Trigonal Cs5AuP2 from first principles

Cs5AuP2 was derived from Cs5AuAs2 (R-3m) by replacing As by P.

How was it computed?
VASP relaxed the cell in HSE06, with PBE PAW potentials (P, Cs_sv, Au), a 450 eV cutoff, Gaussian smearing of 0.02 eV, 25% exact exchange screened at 0.2 1/Å, and energies, forces and stresses corrected to twice the k-points along each axis by r2SCAN's change. That geometry also served for mBJ (VASP). A copy was also relaxed with r2SCAN (VASP) and the machine-learned potential PET-OMAD-S.

Computing times, on virtual CPUs of a shared Intel Xeon server
Method | k-points | One run
HSE06 (VASP) | 2×2×2 | 8.1 min on 1 CPU
r2SCAN (VASP) | 5×5×5 | 4.9 min on 1 CPU
mBJ (VASP) | 5×5×5 | 6.4 min on 1 CPU
PET-OMAD-S | n/a | under 1 s on 1 CPU
One run is the wall time to compute the 8-atom cell from scratch, at fixed geometry with those k-points, plus any analysis of its bands, orbitals and charges, which differs between methods. Semilocal runs correct the energies, forces and stresses of HSE06 (VASP) for a coarse k-mesh, and a single run's time leaves them out.

The formation energy's elemental references include orthorhombic P. The HSE06 k-mesh is coarse, which can put its gap about 0.1 eV off.

What does the calculation predict?
Property | HSE06 | r2SCAN | PET-OMAD-S | mBJ
Band gap (eV) | 1.39 | 0.96 | n/a | 1.29
Formation energy (eV/atom) | −0.321 | −0.454 | −0.360 | n/a
Volume per atom (Å³) | 38.60 | 38.31 | 35.84 | n/a
Bulk modulus (GPa) | 17 | 19 | 19 | n/a
Harmonic-mean electron mass (m_e) | n/a | 0.426 | n/a | 0.482
Harmonic-mean hole mass (m_e) | n/a | 0.76 | n/a | 0.93
Shear modulus (GPa) | 6 | 7 | 7 | n/a

In HSE06 the gap is indirect; the valence edge is mainly P p and Au d; the conduction edge is mainly Cs d and Au p.

What is known of its stability?
At 0 K, PBEsol in the program VASP finds no imaginary vibration at the zone centre, though PET-OMAD-S finds a vibration that is very soft or unstable.

Where are the atoms?
Trigonal, R-3m (No. 166, hexagonal axes), with a = 6.185 Å, c = 27.963 Å
P 6c (0, 0, 0.4139)
Cs 3a (0, 0, 0), 6c (0, 0, 0.1356), 6c (0, 0, 0.2837)
Au 3b (0, 0, 1/2)